Trigonal Mg2TeCl2 from first principles

This crystal was modelled from Ca2TeCl2 (P-3m1) by replacing Ca by Mg.

How was it computed?
The geometry is from r2SCAN+D3(BJ) (VASP, 450 eV cutoff) under symmetry constraints. Values from the hybrid HSE06+D3(BJ) (VASP) and rev-vdW-DF2 (VASP) follow a separate relaxation.

Computing times, on virtual CPUs of a shared Intel Xeon server
Method | k-points | One run
r2SCAN+D3(BJ) (VASP) | 10×10×5 | 98 s on 1 CPU
rev-vdW-DF2 (VASP) | 10×10×5 | 76 s on 1 CPU
r2SCAN+rVV10 (VASP) | 10×10×5 | 5 min on 1 CPU
HSE06+D3(BJ) (VASP) | 4×4×2 | 4.3 min on 2 CPUs
One run is the wall time to compute the 5-atom cell from scratch, at fixed geometry with those k-points, plus any analysis of its bands, orbitals and charges, which differs between methods. Semilocal runs correct the energies, forces and stresses of HSE06+D3(BJ) (VASP) for a coarse k-mesh, and a single run's time leaves them out.

The cell's proportions changed by 29% as it relaxed. Spin-orbit coupling is left out of the properties listed below, though the crystal holds Te. HSE06+D3(BJ) (VASP): In tests on layered crystals, this functional made a layer's own lattice about 1% too small, and put the layers about 3% too close. The HSE06+D3(BJ) k-mesh is coarse, which can put its gap about 0.05 eV off.

Where are the atoms?
data_Mg2TeCl2
_symmetry_space_group_name_H-M 'P-3m1'
_symmetry_Int_Tables_number 164
_cell_length_a 3.911
_cell_length_b 3.911
_cell_length_c 8.992
_cell_angle_alpha 90
_cell_angle_beta 90
_cell_angle_gamma 120
loop_
_atom_site_label
_atom_site_fract_x
_atom_site_fract_y
_atom_site_fract_z
Cl1 0.6667 0.3333 0.3372
Mg1 0.3333 0.6667 0.1991
Te1 0 0 0

What does the calculation predict?
Band gap (eV): r2SCAN+D3(BJ) gives 1.78, HSE06+D3(BJ) gives 1.99, rev-vdW-DF2 gives 1.28
Formation energy (eV/atom): r2SCAN+D3(BJ) gives −1.628, HSE06+D3(BJ) gives −1.566, rev-vdW-DF2 gives −1.495
Volume per atom (Å³): r2SCAN+D3(BJ) gives 23.82, HSE06+D3(BJ) gives 23.03, rev-vdW-DF2 gives 24.25
Bulk modulus (GPa): r2SCAN+D3(BJ) gives 30, rev-vdW-DF2 gives 28
Harmonic-mean electron mass (m_e): r2SCAN+D3(BJ) gives 0.402, HSE06+D3(BJ) gives 0.378, rev-vdW-DF2 gives 0.390

In r2SCAN+D3(BJ) the gap is indirect; the valence edge is mainly Te p; the conduction edge is mainly Mg s.